Crystal record: Co4Ni5PtCu2 (I4/mmm)

This crystal was modelled from Co2Pt3Cu (P4/mmm) by replacing 83.3% of the Pt by Ni in an ordered pattern.

r2SCAN: meta-GGA DFT, gave the structure
HSE06: hybrid DFT, relaxed for itself
PBEsol: plane-wave DFT, relaxed for itself

Computing times, on virtual CPUs of a shared AMD EPYC server
Method | k-points | One run
r2SCAN | 8×8×8 | 2 min on 2 CPUs
PBEsol | 8×8×8 | 2.2 min on 1 CPU
HSE06 | 8×8×8 | 1.9 min on 16 CPUs
One run is the wall time to compute the 12-atom cell from scratch, at fixed geometry with those k-points, plus any analysis of its bands, orbitals and charges, which differs between methods.

r2SCAN tends to overstate a metal's moments. HSE06 tends to make a metal's bands too wide and its moments too large, so a GGA is often nearer to measurement. Bulk Co4Ni5PtCu2 was computed with parallel spins. At its relaxed geometry under PBEsol, the lower of two antiparallel starts ends within 15 meV per magnetic atom, so the true order is left open.

Formation energy (eV/atom): r2SCAN gives −0.025, HSE06 gives −0.128, PBEsol gives −0.012
Spin moment per atom (μB): r2SCAN gives 0.93, HSE06 gives 1.02, PBEsol gives 0.84
Volume per atom (Å³): r2SCAN gives 11.18, HSE06 gives 12.00, PBEsol gives 10.98
Bulk modulus (GPa): PBEsol gives 225

It has no band gap in r2SCAN, and the states at the Fermi level are mainly Co d and Ni d. It has none in HSE06 either.

At 0 K, r2SCAN finds no imaginary vibration at the zone centre.

The crystal is tetragonal (I4/mmm). Its primitive cell in extended XYZ format, in Å:
12
Lattice="-2.5088 2.5088 0 -2.5088 -2.5088 0 2.5088 0 10.6554" pbc="T T T"
Co 0 0 1.884
Co -2.509 0 1.884
Co 0 0 8.772
Co -2.509 0 8.772
Cu 0 0 5.328
Cu -2.509 0 5.328
Ni -1.254 -1.254 0
Ni -1.254 -1.254 3.562
Ni -1.254 1.254 3.562
Ni -1.254 -1.254 7.094
Ni -1.254 1.254 7.093
Pt -1.254 1.254 0